Relaxed structures: PtPdGeSi

One point defect at a time was put into PtPdGeSi: Pd vacancy; Pt-on-Pd antisite; Pt vacancy. The perfect cell has 32 atoms. Its lattice was held, and the atoms relaxed.

A neutral Pd vacancy in PtPdGeSi (Pmc21), 32-atom cell, relaxed in PBE:
31
Lattice="0 6.1621 5.7301 0 -6.1621 5.7301 7.2642 0 5.7301" pbc="T T T"
Ge 0 -1.836 3.723
Ge 0 4.11 3.918
Si 1.802 1.034 4.629
Pt 1.711 -2.675 5.748
Pd 0 -0.258 5.664
Pd 3.598 -0.284 5.715
Pt 1.83 3.499 5.757
Pd 0 5.852 5.775
Ge 3.601 -4.089 6.769
Ge 0 2.043 6.786
Ge 3.663 2.073 6.769
Ge 0 -4.253 6.966
Si 1.837 -1.045 7.527
Si 5.549 -1.037 7.535
Si 1.715 5.125 7.535
Pd 3.532 -5.883 8.577
Pt 1.81 -3.483 8.621
Pt 5.447 -3.55 8.628
Pd 0 0.27 8.595
Pd 3.733 0.279 8.577
Pt 1.817 2.613 8.628
Pt 5.454 2.679 8.621
Ge 3.673 -2.062 9.663
Ge 3.591 4.1 9.663
Si 5.451 -5.107 10.422
Si 5.462 1.034 10.359
Si 1.813 1.056 10.422
Pd 3.666 -0.284 11.446
Pt 5.553 -2.675 11.478
Pt 5.434 3.499 11.487
Si 5.427 -1.045 13.258

A neutral Pt-on-Pd antisite in PtPdGeSi (Pmc21), 32-atom cell, relaxed in PBE:
32
Lattice="0 6.1621 5.7301 0 -6.1621 5.7301 7.2642 0 5.7301" pbc="T T T"
Pt 0 0.277 2.852
Ge 0 -2.065 3.929
Ge 0 4.11 3.9
Si 1.81 1.034 4.655
Pd 0 -0.313 5.747
Pd 3.636 -0.297 5.73
Pd 0 5.866 5.702
Pt 1.826 -2.665 5.755
Pt 1.806 3.512 5.758
Ge 0 -4.114 6.769
Ge 3.644 -4.111 6.772
Ge 0 2.05 6.765
Ge 3.62 2.051 6.772
Si 1.808 -1.052 7.532
Si 5.435 -1.036 7.545
Si 1.829 5.126 7.545
Pd 3.669 -5.86 8.594
Pt 1.827 -3.507 8.619
Pt 5.456 -3.486 8.615
Pd 0 0.308 8.59
Pd 3.595 0.302 8.594
Pt 1.809 2.676 8.615
Pt 5.437 2.655 8.619
Ge 3.628 -2.048 9.64
Ge 3.636 4.115 9.64
Si 5.449 -5.113 10.393
Si 1.815 1.049 10.393
Si 5.454 1.034 10.385
Pt 5.438 -2.665 11.485
Pd 3.628 -0.297 11.46
Pt 5.458 3.512 11.488
Si 5.456 -1.052 13.262

A neutral Pt vacancy in PtPdGeSi (Pmc21), 32-atom cell, relaxed in PBE:
31
Lattice="0 6.1621 5.7301 0 -6.1621 5.7301 7.2642 0 5.7301" pbc="T T T"
Pd 0.14 0.311 2.878
Si 1.816 1.081 4.654
Pt 1.816 3.404 5.707
Pd 0.01 5.84 5.707
Pt 1.816 -2.69 5.777
Pd 0.007 -0.31 5.752
Pd 3.625 -0.31 5.752
Ge 0.039 -4.092 6.794
Ge 3.593 -4.092 6.794
Ge 3.676 2.05 6.798
Si 5.485 -1.032 7.539
Si 1.816 5.086 7.495
Si 1.816 -1.112 7.585
Pd 3.493 -5.851 8.608
Pt 5.281 -3.476 8.638
Pd 3.685 0.365 8.616
Pt 1.816 2.72 8.605
Pt 5.615 2.686 8.638
Ge 0.236 -2.083 9.545
Ge 3.397 -2.083 9.545
Ge 7.197 -2.061 9.634
Ge 3.699 4.101 9.634
Si 5.43 -5.112 10.401
Si 1.816 1.065 10.365
Si 5.466 1.05 10.401
Pd 3.622 -0.322 11.437
Pt 5.454 -2.67 11.49
Pt 5.442 3.492 11.49
Ge 7.22 2.05 12.528
Si 5.412 -1.032 13.269
Pd 7.212 0.365 14.346
